Relaxed structures: Fe2Ni

The amount of Cr in strained Fe2Ni was varied, by putting it in place of one Fe atom in cells of 27, 15 and 6 atoms. In each cell the atoms and the lattice normal to the strained plane relaxed.

Cr substituting for Fe in Fe2Ni (I4/mmm), under -2% of biaxial strain in the (001) plane, 5.56% Cr, spin-polarized, relaxed in PBE (doubtful):
{"group": "I4mm", "cell": {"a": 7.317, "c": 11.284}, "sites": [["Cr", "2a", 0, 0, 0.9978], ["Fe", "2a", 0, 0, 0.6695], ["Fe", "8c", 0.1662, 0.1662, 0.4961], ["Fe", "8c", 0.1673, 0.1673, 0.1705], ["Fe", "8d", 0, 0.3316, 0.9962], ["Fe", "8d", 0, 0.3332, 0.6698], ["Ni", "2a", 0, 0, 0.3318], ["Ni", "8c", 0.1661, 0.1661, 0.8341], ["Ni", "8d", 0, 0.3336, 0.3334]]}

Cr substituting for Fe in Fe2Ni (I4/mmm), under -2% of biaxial strain in the (001) plane, 10% Cr, spin-polarized, relaxed in PBE (doubtful):
{"group": "I4", "cell": {"a": 5.454, "c": 11.296}, "sites": [["Cr", "2a", 0, 0, 0.1359], ["Fe", "2a", 0, 0, 0.4641], ["Fe", "8c", 0.0999, 0.3009, 0.9631], ["Fe", "8c", 0.1041, 0.3005, 0.6374], ["Ni", "2a", 0, 0, 0.8003], ["Ni", "8c", 0.0999, 0.2995, 0.2995]]}

Cr substituting for Fe in Fe2Ni (I4/mmm), under -2% of biaxial strain in the (001) plane, 25% Cr, spin-polarized, relaxed in PBE (doubtful):
6
Lattice="2.439 2.439 0 2.439 -2.439 0 -1.2195 1.2195 -5.643" pbc="T T T"
Ni 1.22 1.22 -5.638
Fe 0 0 -3.778
Fe 2.439 0 -3.799
Cr 1.22 -1.22 -1.851
Fe 1.22 1.22 -1.84
Ni 0 0 -0.022
